Computed properties of WAgCu (I4mm)

The starting structure is that of Ag (Im-3m), with 1/3 of the Ag replaced by Cu and 1/3 of the Ag replaced by W in one ordered arrangement.

Method
Structure relaxed by r2SCAN in our DFT code. Also run on that structure: the hybrid HSE06 (our DFT code). Relaxed separately: PBEsol (our DFT code) and the machine-learned potential SevenNet-l3i5.

Computing times, on virtual CPUs of a shared AMD EPYC server
Method | k-points | One run
r2SCAN (our DFT code) | 13×13×13 | 49 s on 1 CPU
r2SCAN (VASP) | 13×13×13 | not given
PBEsol (our DFT code) | 13×13×13 | 34 s on 1 CPU
SCAN+rVV10 (VASP) | 13×13×13 | not given
r2SCAN (our DFT code, second run) | 13×13×13 | 26 s on 1 CPU
HSE06 (our DFT code) | 12×12×12 | 88 s on 8 CPUs
HSE12 (our DFT code) | 12×12×12 | 47 s on 8 CPUs
SevenNet-l3i5 | n/a | under 1 s on 1 CPU
One run is the wall time to compute the 3-atom cell from scratch, at fixed geometry with those k-points, plus any analysis of its bands, orbitals and charges, which differs between methods.

The Fermi velocity is from interpolated bands, which at times puts it 10 to 20% too low. HSE06 tends to make a metal's bands too wide and its moments too large, so a GGA is often nearer to measurement. The density of states is a broadened average over interpolated bands, and can be 20% or more from the value at the Fermi level itself.

Structure
The crystal is tetragonal (I4mm). Its primitive cell in extended XYZ format, in Å:
3
Lattice="1.9296 1.9296 0 -1.9296 1.9296 0 1.9296 0 5.9355" pbc="T T T"
Cu 0 1.93 2.019
Ag 1.93 1.93 0.092
W 1.93 1.93 3.825

Properties
Property | r2SCAN | HSE06 | PBEsol | SevenNet-l3i5
Formation energy (eV/atom) | 0.457 | n/a | 0.396 | 0.479
Volume per atom (Å³) | 14.73 | n/a | 14.46 | 15.12
Bulk modulus (GPa) | n/a | n/a | 196 | 170
Density of states at E_F (states/eV per atom) | 0.54 | 0.47 | 0.60 | n/a
Shear modulus (GPa) | n/a | n/a | 67 | 41
Debye temperature from elasticity (K) | n/a | n/a | 306 | 240
Highest phonon at Γ (cm⁻¹) | n/a | n/a | 220 | 239
Mean Fermi velocity (10⁵ m/s) | 5.4 | 5.9 | 5.1 | n/a

It has no band gap in r2SCAN. It has none in HSE06 or HSE12 either.

Stability
At 0 K, PBEsol finds no imaginary vibration at the zone centre, though SevenNet-l3i5 finds it unstable, with imaginary vibration in a supercell of 48 atoms (down to 26i cm⁻¹). In r2SCAN it is unstable against its elements.